Computed properties of MgCd4Se3Te2 (R3m)

The starting structure is that of CdSe (F-43m), with 2/5 of the Se replaced by Te and 1/5 of the Cd replaced by Mg in one ordered arrangement.

Quantum ESPRESSO relaxed the cell in PBEsol, with GBRV 1.5 ultrasoft PBEsol pseudopotentials, cutoffs of 45 Ry for the orbitals and 360 Ry for the density, and Gaussian smearing of 0.02 eV. That geometry also served for LAK (VASP). A copy was also relaxed with the machine-learned potential MACE-MPA-0+D3(BJ).

Computing times, on virtual CPUs of a shared server
Method | k-points | One run
PBEsol (Quantum ESPRESSO) | 7×7×7 | 3.9 min on 8 CPUs
LAK (VASP) | 7×7×7 | not given
MACE-MPA-0+D3(BJ) | n/a | under 1 s on 1 CPU
One run is the wall time to compute the 10-atom cell from scratch, at fixed geometry with those k-points, plus any analysis of its bands, orbitals and charges, which differs between methods.

Spin-orbit coupling is left out of the properties listed below, though the crystal holds Te.

The crystal is trigonal (R3m). Its primitive cell in fractional coordinates:
a, b, c = 4.408, 4.408, 18.148 Å; α, β, γ = 96.98°, 90°, 60°
Mg 0.1975 0.6051 0.4076
Se 0.6515 0.6969 0.0454
Se 0.8517 0.2966 0.4449
Se 0.0487 0.9025 0.8538
Cd 0.9996 0.0008 0.0012
Cd 0.6028 0.7945 0.1917
Cd 0.8028 0.3944 0.5915
Cd 0.397 0.2061 0.8091
Te 0.2492 0.5016 0.2524
Te 0.4492 0.1016 0.6524

Mg has 3 Se at 2.63 and 1 Te at 2.79 Å.

At 0 K, PBEsol in the program VASP finds no imaginary vibration at the zone centre.

Property | PBEsol | MACE-MPA-0+D3(BJ) | LAK
Band gap (eV) | 0.29 | n/a | 1.05
Formation energy (eV/atom) | −0.581 | −0.587 | n/a
Volume per atom (Å³) | 30.24 | 30.83 | n/a
Bulk modulus (GPa) | n/a | 42 | n/a

The PBEsol gap is so narrow that the bands may be crossed or inverted.